Relaxed structures: LaScO3

Films of LaScO3 with (10-10) faces were cut to different thicknesses. Each has the bulk's composition, and bare surfaces. Indices refer to the conventional cell of the ordered crystal (P63/mmc). The in-plane lattice was held at the bulk's, and all atoms relaxed.

The (10-10) surface of LaScO3 (P63/mmc), 6.5 Å film, relaxed in PBEsol (Quantum ESPRESSO):
20
Lattice="3.7379 0 0 0 12.2162 0 0 0 18.3932" pbc="T T F"
O 0 1.163 6.562
O 0 4.945 6.562
Sc 0 3.054 7.08
La 1.869 0.078 7.571
La 1.869 6.03 7.571
O 1.869 9.162 7.671
O 1.869 3.054 7.895
Sc 0 9.162 8.414
O 0 7.071 8.633
O 0 11.253 8.633
O 1.869 0.963 9.761
O 1.869 5.145 9.761
Sc 1.869 3.054 9.979
O 0 9.162 10.499
O 0 3.054 10.723
La 0 6.186 10.822
La 0 12.138 10.822
Sc 1.869 9.162 11.313
O 1.869 7.272 11.831
O 1.869 11.053 11.831

The (10-10) surface of LaScO3 (P63/mmc), 9.7 Å film, relaxed in PBEsol (Quantum ESPRESSO):
30
Lattice="3.7379 0 0 0 12.2162 0 0 0 21.6291" pbc="T T F"
O 0 1.152 6.534
O 0 4.956 6.534
Sc 0 3.054 7.02
La 1.869 0.018 7.537
La 1.869 6.09 7.537
O 1.869 9.162 7.817
O 1.869 3.054 7.873
O 0 7.077 8.608
Sc 0 9.162 8.594
O 0 11.248 8.608
O 1.869 1.023 9.706
O 1.869 5.085 9.706
Sc 1.869 3.054 9.949
La 0 0 10.815
La 0 6.108 10.815
O 0 9.162 10.757
O 0 3.054 10.872
Sc 1.869 9.162 11.68
O 1.869 7.132 11.924
O 1.869 11.193 11.924
O 0 0.969 13.021
Sc 0 3.054 13.035
O 0 5.14 13.021
O 1.869 3.054 13.812
O 1.869 9.162 13.756
La 1.869 6.126 14.092
La 1.869 12.198 14.092
Sc 0 9.162 14.609
O 0 7.26 15.095
O 0 11.064 15.095

The (10-10) surface of LaScO3 (P63/mmc), 12.9 Å film, relaxed in PBEsol (Quantum ESPRESSO):
40
Lattice="3.7379 0 0 0 12.2162 0 0 0 24.8651" pbc="T T F"
O 0 1.152 6.522
O 0 4.956 6.522
Sc 0 3.054 7.008
La 1.869 0.013 7.524
La 1.869 6.095 7.524
O 1.869 3.054 7.865
O 1.869 9.162 7.857
O 0 7.076 8.594
Sc 0 9.162 8.641
O 0 11.248 8.594
O 1.869 1.023 9.694
O 1.869 5.085 9.694
Sc 1.869 3.054 9.937
La 0 6.149 10.79
O 0 9.162 10.814
La 0 12.176 10.79
O 0 3.054 10.896
Sc 1.869 9.162 11.808
O 1.869 7.146 11.896
O 1.869 11.179 11.896
O 0 1.038 12.969
O 0 5.071 12.969
Sc 0 3.054 13.057
O 1.869 9.162 13.969
La 1.869 0.041 14.075
O 1.869 3.054 14.051
La 1.869 6.067 14.075
Sc 0 9.162 14.928
O 0 7.131 15.171
O 0 11.193 15.171
Sc 1.869 3.054 16.224
O 1.869 0.968 16.271
O 1.869 5.14 16.271
O 0 3.054 17.008
O 0 9.162 17
La 0 6.121 17.341
La 0 12.203 17.341
Sc 1.869 9.162 17.857
O 1.869 7.26 18.343
O 1.869 11.064 18.343
